Relaxed structures: Cd2Zn4S5Se

One point defect at a time was put into Cd2Zn4S5Se: Se interstitial; Cd interstitial. The perfect cell has 36 atoms. Its lattice was held, and the atoms relaxed.

Cd2Zn4S5Se (Cm), relaxed in r2SCAN+D3(BJ):
{"group": "Cm", "cell": {"a": 14.677, "b": 3.905, "c": 9.398, "beta": 105.99}, "sites": [["Cd", "2a", 0.0563, 0.5, 0.1077], ["Cd", "2a", 0.2275, 0, 0.4347], ["S", "2a", 0.0095, 0, 0.6562], ["S", "2a", 0.062, 0, 0.2734], ["S", "2a", 0.1878, 0.5, 0.9831], ["S", "2a", 0.3553, 0, 0.3066], ["S", "2a", 0.398, 0, 0.9203], ["Se", "2a", 0.2337, 0.5, 0.616], ["Zn", "2a", 0.1032, 0.5, 0.7291], ["Zn", "2a", 0.2815, 0, 0.0471], ["Zn", "2a", 0.3911, 0.5, 0.7816], ["Zn", "2a", 0.4442, 0.5, 0.3941]]}

A neutral Se interstitial in Cd2Zn4S5Se (Cm), 36-atom cell, relaxed in HSE06:
37
Lattice="7.3935 -5.9304 -0.0061 7.3935 5.9304 -0.0061 -2.5604 0 9.1323" pbc="T T T"
S 2.901 2.012 0.008
S 2.934 -2.04 0.116
Zn 11.411 -1.945 0.482
Zn 11.456 1.918 0.54
Zn 4.112 0.008 0.581
Cd 7.948 -3.987 0.929
Cd 7.95 4.008 0.971
Cd 7.902 0.029 1.064
S 7.592 -2.015 2.458
S 0.265 0.027 2.515
S 7.601 2.043 2.5
S 4.419 3.93 2.765
S 4.46 -3.913 2.852
S 4.48 0.037 2.947
Zn 12.92 0.016 3.352
Zn 5.585 -1.953 3.644
Zn 5.581 2.043 3.678
Cd 9.612 -1.916 3.931
Cd 9.627 1.95 3.97
Cd 2.215 0.03 4.073
S 12.347 -0.535 5.506
Se 8.957 0.011 5.542
Se 1.976 -2.014 5.628
Se 1.996 2.075 5.625
S 5.839 -1.976 6.059
S 5.876 2.054 6.101
Zn 6.876 0.037 6.749
Zn 7.298 -3.652 6.797
Zn 7.353 3.736 6.929
Zn 10.736 -0.003 7.139
Se -1.03 0.056 7.086
Zn 3.779 -1.988 7.219
Zn 3.804 2.056 7.219
S 3.483 -3.983 8.426
S 3.536 0.026 8.44
S 3.482 4.002 8.474
S 7.606 0.008 9.033

A neutral Se interstitial in Cd2Zn4S5Se (Cm), 36-atom cell, relaxed in PBEsol:
37
Lattice="7.317 -5.8488 -0.0174 7.317 5.8488 -0.0174 -2.5479 0 9.0228" pbc="T T T"
S 2.878 1.974 -0.005
S 2.915 -2.017 0.123
Zn 11.297 -1.916 0.44
Zn 11.351 1.878 0.517
Zn 4.073 0.003 0.566
Cd 7.869 -3.929 0.889
Cd 7.876 3.96 0.943
Cd 7.827 0.033 1.044
S 7.498 -1.992 2.42
S 0.251 0.036 2.487
S 7.506 2.024 2.467
S 4.382 3.871 2.71
S 4.421 -3.856 2.816
S 4.439 0.042 2.9
Zn 12.785 0.018 3.306
Zn 5.52 -1.92 3.601
Zn 5.516 2.017 3.644
Cd 9.521 -1.877 3.848
Cd 9.532 1.925 3.897
Cd 2.199 0.037 4.004
S 12.22 -0.63 5.402
Se 8.845 0.013 5.464
Se 1.923 -1.976 5.559
Se 1.963 2.057 5.554
S 5.753 -1.94 5.974
S 5.8 2.029 6.025
Zn 7.202 -3.594 6.682
Zn 6.784 0.039 6.663
Zn 7.252 3.697 6.845
Zn 10.636 -0.008 7.011
Zn 3.72 -1.956 7.122
Se -1.065 0.079 7.051
Zn 3.755 2.022 7.129
S 3.428 -3.931 8.3
S 3.483 0.026 8.33
S 3.434 3.948 8.358
S 7.518 0.005 8.911

A neutral Se interstitial in Cd2Zn4S5Se (Cm), 36-atom cell, relaxed in r2SCAN:
37
Lattice="7.3709 -5.8908 -0.0177 7.3709 5.8908 -0.0177 -2.5669 0 9.0899" pbc="T T T"
S 2.912 2 0.011
S 2.943 -2.028 0.118
Zn 11.386 -1.923 0.45
Zn 11.432 1.898 0.517
Zn 4.113 0.008 0.576
Cd 7.932 -3.967 0.899
Cd 7.933 3.991 0.937
Cd 7.88 0.031 1.053
S 7.552 -2.01 2.438
S 0.252 0.027 2.515
S 7.562 2.042 2.481
S 4.415 3.9 2.729
S 4.455 -3.888 2.824
S 4.479 0.036 2.928
Zn 12.877 0.011 3.317
Zn 5.567 -1.945 3.629
Zn 5.562 2.031 3.662
Cd 9.592 -1.901 3.882
Cd 9.606 1.931 3.923
Cd 2.218 0.027 4.045
S 12.278 -0.515 5.455
Se 8.885 0.008 5.495
Se 1.95 -2.006 5.604
Se 1.974 2.065 5.6
S 5.8 -1.972 6.029
S 5.838 2.046 6.069
Zn 6.825 0.035 6.711
Zn 7.267 -3.628 6.758
Zn 7.319 3.709 6.891
Zn 10.665 0.003 7.067
Se -1.039 0.056 7.059
Zn 3.75 -1.978 7.178
Zn 3.776 2.044 7.178
S 3.451 -3.963 8.369
S 3.508 0.026 8.387
S 3.451 3.985 8.413
S 7.572 0.009 8.975

A neutral Se interstitial in Cd2Zn4S5Se (Cm), 36-atom cell, relaxed in r2SCAN+D3(BJ):
37
Lattice="7.3385 -5.8569 -0.0222 7.3385 5.8569 -0.0222 -2.5613 0 9.0426" pbc="T T T"
S 2.904 1.986 0.01
S 2.937 -2.018 0.126
Zn 11.337 -1.909 0.437
Zn 11.386 1.88 0.511
Zn 4.1 0.007 0.573
Cd 7.901 -3.948 0.876
Cd 7.903 3.973 0.919
Cd 7.845 0.034 1.048
S 7.514 -2.005 2.415
S 0.256 0.029 2.503
S 7.526 2.039 2.464
S 4.4 3.878 2.71
S 4.441 -3.866 2.812
S 4.468 0.039 2.911
Zn 12.829 0.01 3.299
Zn 5.544 -1.934 3.613
Zn 5.54 2.024 3.649
Cd 9.552 -1.888 3.842
Cd 9.567 1.918 3.891
Cd 2.219 0.028 4.015
S 12.222 -0.533 5.42
Se 8.824 0.006 5.45
Se 1.928 -1.993 5.57
Se 1.958 2.056 5.564
S 5.762 -1.963 5.994
S 5.805 2.037 6.038
Zn 7.23 -3.606 6.713
Zn 6.779 0.033 6.678
Zn 7.281 3.688 6.857
Zn 10.602 0.004 7.009
Se -1.05 0.059 7.039
Zn 3.722 -1.965 7.137
Zn 3.751 2.033 7.139
S 3.427 -3.943 8.316
S 3.488 0.027 8.339
S 3.43 3.966 8.363
S 7.53 0.009 8.925

A neutral Cd interstitial in Cd2Zn4S5Se (Cm), 36-atom cell, relaxed in HSE06:
37
Lattice="7.3935 -5.9304 -0.0061 7.3935 5.9304 -0.0061 -2.5604 0 9.1323" pbc="T T T"
Zn 11.485 -1.893 0.441
Zn 11.485 1.893 0.441
Zn 4.072 0 0.465
Cd 7.945 0 0.972
Cd 7.896 -3.841 1.061
Cd 7.896 3.841 1.061
S 7.608 -1.914 2.54
S 0.192 0 2.48
S 7.608 1.914 2.54
S 4.444 -3.943 2.801
S 4.427 0 2.82
S 4.444 3.943 2.801
Zn 12.918 0 3.484
Zn 5.523 -1.972 3.599
Zn 5.523 1.972 3.599
Cd 2.18 0 3.948
Cd 9.646 -1.965 3.991
Cd 9.646 1.965 3.991
Se 1.895 -1.968 5.593
Se 9.274 0 5.626
Se 1.895 1.968 5.593
S -1.542 0 5.794
S 5.837 -1.958 5.985
S 5.837 1.958 5.985
Zn 7.075 -3.889 6.606
Zn 7.075 3.889 6.606
Zn 7.049 0 6.659
Zn 3.751 -1.968 7.143
Zn 11.173 0 7.107
Zn 3.751 1.968 7.143
S 3.523 -3.918 8.393
S 3.537 0 8.41
S 3.523 3.918 8.393
Cd -1.273 0 8.523
S 0.353 -2.129 9.009
S 7.635 0 8.972
S 0.353 2.129 9.009

A neutral Cd interstitial in Cd2Zn4S5Se (Cm), 36-atom cell, relaxed in PBEsol:
37
Lattice="7.317 -5.8488 -0.0174 7.317 5.8488 -0.0174 -2.5479 0 9.0228" pbc="T T T"
Zn 11.385 -1.852 0.417
Zn 4.009 0 0.444
Zn 11.385 1.852 0.417
Cd 7.866 0 0.944
Cd 7.85 -3.745 1.033
Cd 7.85 3.745 1.033
S 0.184 0 2.403
S 7.512 -1.872 2.527
S 7.512 1.872 2.527
S 4.404 -3.886 2.75
S 4.373 0 2.771
S 4.404 3.886 2.75
Zn 12.787 0 3.393
Zn 5.446 -1.94 3.56
Zn 5.446 1.94 3.56
Cd 9.558 -1.936 3.926
Cd 2.147 0 3.879
Cd 9.558 1.936 3.926
Se 1.848 -1.938 5.532
Se 1.848 1.938 5.532
Se 9.155 0 5.56
S -1.543 0 5.705
S 5.755 -1.935 5.91
S 5.755 1.935 5.91
Zn 6.969 -3.856 6.523
Zn 6.969 3.856 6.523
Zn 6.947 0 6.57
Zn 3.701 -1.938 7.049
Zn 11.06 0 6.986
Zn 3.701 1.938 7.049
S 3.489 -3.874 8.285
S 3.474 0 8.302
S 3.489 3.874 8.285
Cd -1.281 0 8.422
S 7.547 0 8.848
S 0.344 -2.109 8.896
S 0.344 2.109 8.896

A neutral Cd interstitial in Cd2Zn4S5Se (Cm), 36-atom cell, relaxed in r2SCAN:
37
Lattice="7.3709 -5.8908 -0.0177 7.3709 5.8908 -0.0177 -2.5669 0 9.0899" pbc="T T T"
Zn 11.464 -1.873 0.418
Zn 4.056 0 0.45
Zn 11.464 1.873 0.418
Cd 7.892 -3.81 1.037
Cd 7.925 0 0.951
Cd 7.892 3.81 1.037
S 7.565 -1.9 2.529
S 0.172 0 2.469
S 7.565 1.9 2.529
S 4.433 -3.915 2.773
S 4.414 0 2.792
S 4.433 3.915 2.773
Zn 12.868 0 3.438
Zn 5.497 -1.958 3.58
Zn 5.497 1.958 3.58
Cd 2.174 0 3.915
Cd 9.62 -1.948 3.951
Cd 9.62 1.948 3.951
Se 1.866 -1.955 5.571
Se 9.226 0 5.599
Se 1.866 1.955 5.571
S -1.561 0 5.755
S 5.799 -1.947 5.952
S 5.799 1.947 5.952
Zn 7.034 -3.87 6.567
Zn 7.01 0 6.617
Zn 7.034 3.87 6.567
Zn 3.724 -1.954 7.099
Zn 11.135 0 7.052
Zn 3.724 1.954 7.099
S 3.498 -3.894 8.34
S 3.498 3.894 8.34
S 3.504 0 8.357
Cd -1.279 0 8.476
S 7.606 0 8.915
S 0.354 -2.125 8.964
S 0.354 2.125 8.964

A neutral Cd interstitial in Cd2Zn4S5Se (Cm), 36-atom cell, relaxed in r2SCAN+D3(BJ):
37
Lattice="7.3385 -5.8569 -0.0222 7.3385 5.8569 -0.0222 -2.5613 0 9.0426" pbc="T T T"
Zn 11.424 -1.852 0.406
Zn 4.029 0 0.438
Zn 11.424 1.852 0.406
Cd 7.891 0 0.941
Cd 7.872 -3.771 1.028
Cd 7.872 3.771 1.028
S 0.166 0 2.443
S 7.527 -1.882 2.523
S 7.527 1.882 2.523
S 4.413 -3.892 2.752
S 4.388 0 2.77
S 4.413 3.892 2.752
Zn 12.81 0 3.407
Zn 5.464 -1.945 3.561
Zn 5.464 1.945 3.561
Cd 9.582 -1.936 3.925
Cd 2.159 0 3.884
Cd 9.582 1.936 3.925
Se 1.846 -1.941 5.541
Se 1.846 1.941 5.541
Se 9.178 0 5.569
S -1.558 0 5.722
S 5.765 -1.936 5.917
S 5.765 1.936 5.917
Zn 6.991 -3.852 6.53
Zn 6.991 3.852 6.53
Zn 6.968 0 6.575
Zn 11.088 0 7.002
Zn 3.701 -1.941 7.058
Zn 3.701 1.941 7.058
S 3.487 -3.874 8.294
S 3.48 0 8.313
S 3.487 3.874 8.294
Cd -1.275 0 8.439
S 0.351 -2.123 8.914
S 7.565 0 8.861
S 0.351 2.123 8.914
